Relaxed structures: SnGeS4

In SnGeS4, one Sn atom in 4 was replaced by Ga, In or Sb. All runs used one cell of 24 atoms, in which the atoms and the lattice relaxed.

SnGeS4 (P3m1), relaxed in PBE+D3(BJ) (GPAW):
{"group": "P3m1", "cell": {"a": 3.54, "c": 11.565}, "sites": [["Ge", "1c", "2/3", "1/3", 0.1254], ["S", "1a", 0, 0, 0.0074], ["S", "1a", 0, 0, 0.4933], ["S", "1b", "1/3", "2/3", 0.243], ["S", "1c", "2/3", "1/3", 0.7562], ["Sn", "1b", "1/3", "2/3", 0.6248]]}

Ga substituting for Sn in SnGeS4 (P3m1), 1 in 4, relaxed in PBE+D3(BJ) (GPAW):
{"group": "P3m1", "cell": {"a": 7.063, "c": 11.064}, "sites": [["Ga", "1a", 0, 0, 0.6242], ["Ge", "1c", "2/3", "1/3", 0.1265], ["Ge", "3d", 0.1669, 0.3338, 0.1269], ["S", "1a", 0, 0, 0.2493], ["S", "1b", "1/3", "2/3", 0.003], ["S", "1b", "1/3", "2/3", 0.485], ["S", "1c", "2/3", "1/3", 0.7617], ["S", "3d", 0.1622, 0.3245, 0.7561], ["S", "3d", 0.3241, 0.162, 0.4906], ["S", "3d", 0.3328, 0.1664, 0.0034], ["S", "3d", 0.5004, 0.0008, 0.2494], ["Sn", "3d", 0.5, 0.0001, 0.6237]]}

In substituting for Sn in SnGeS4 (P3m1), 1 in 4, spin-polarized, relaxed in PBE+D3(BJ) (GPAW):
{"group": "P3m1", "cell": {"a": 7.079, "c": 11.428}, "sites": [["Ge", "1c", "2/3", "1/3", 0.1261], ["Ge", "3d", 0.1667, 0.3333, 0.1258], ["In", "1a", 0, 0, 0.6246], ["S", "1a", 0, 0, 0.2448], ["S", "1b", "1/3", "2/3", 0.0068], ["S", "1b", "1/3", "2/3", 0.4901], ["S", "1c", "2/3", "1/3", 0.7581], ["S", "3d", 0.0001, 0.5, 0.2447], ["S", "3d", 0.1695, 0.3391, 0.7585], ["S", "3d", 0.3334, 0.1667, 0.0065], ["S", "3d", 0.3387, 0.1693, 0.49], ["Sn", "3d", 0.5, 0.0001, 0.6243]]}

Sb substituting for Sn in SnGeS4 (P3m1), 1 in 4, relaxed in PBE+D3(BJ) (GPAW):
{"group": "P3m1", "cell": {"a": 7.086, "c": 11.532}, "sites": [["Ge", "1c", "2/3", "1/3", 0.1265], ["Ge", "3d", 0.1666, 0.3331, 0.1262], ["S", "1a", 0, 0, 0.244], ["S", "1b", "1/3", "2/3", 0.0083], ["S", "1b", "1/3", "2/3", 0.4923], ["S", "1c", "2/3", "1/3", 0.755], ["S", "3d", 0.0004, 0.5002, 0.2443], ["S", "3d", 0.1686, 0.3372, 0.7576], ["S", "3d", 0.3334, 0.1667, 0.008], ["S", "3d", 0.3374, 0.1687, 0.4901], ["Sb", "1a", 0, 0, 0.624], ["Sn", "3d", 0.5, 0, 0.6238]]}
